RuIrCu2Al5 (Pmm2)

RuIrCu2Al5 was derived from RuRhCu2Al5 (Pmm2; itself made from Al2Cu by substitution) by replacing Rh by Ir.

VASP relaxed the cell in PBEsol, with PBE PAW potentials (Al, Cu, Ru_pv, Ir), a 500 eV cutoff, Gaussian smearing of 0.1 eV. That geometry also served for LAK (VASP). A copy was also relaxed with the machine-learned potential PET-OMat-S.

Computing times, on virtual CPUs of a shared server
Method | k-points | One run
PBEsol (VASP) | 8×8×4 | 2.3 min on 6 CPUs
LAK (VASP) | 8×8×4 | 17 min on 8 CPUs
PET-OMat-S | n/a | under 1 s on 1 CPU
One run is the wall time to compute the 9-atom cell from scratch, at fixed geometry with those k-points, plus any analysis of its bands, orbitals and charges, which differs between methods.

A machine-learned potential finds that this structure, once disturbed, distorts and gains at least 186 meV per atom. The density of states is a broadened average over interpolated bands, and can be 20% or more from the value at the Fermi level itself. Bulk RuIrCu2Al5 was computed with parallel spins. At its relaxed geometry under PBEsol, one antiparallel start ends within 15 meV per magnetic atom, so the true order is left open.

The crystal is orthorhombic (Pmm2). Its primitive cell in fractional coordinates:
a, b, c = 4.235, 4.146, 8.272 Å; α, β, γ = 90°, 90°, 90°
Al 0.5 0 0.1627
Al 0 0.5 0.1686
Al 0.5 0 0.5151
Al 0 0.5 0.4976
Al 0 0.5 0.8279
Cu 0 0 0.3385
Cu 0 0 0.6526
Ru 0.5 0 0.8269
Ir 0 0 0.0101

At 0 K, PET-OMat-S finds it unstable, with imaginary vibration at the zone centre (down to 141i cm⁻¹).

Formation energy (eV/atom): PBEsol gives −0.031, PET-OMat-S gives −0.057
Spin moment per atom (μB): PBEsol gives 0.07, LAK gives 0.19
Volume per atom (Å³): PBEsol gives 16.14, PET-OMat-S gives 16.57
Density of states at E_F (states/eV per atom): PBEsol gives 0.66, LAK gives 0.44

It has no band gap in PBEsol.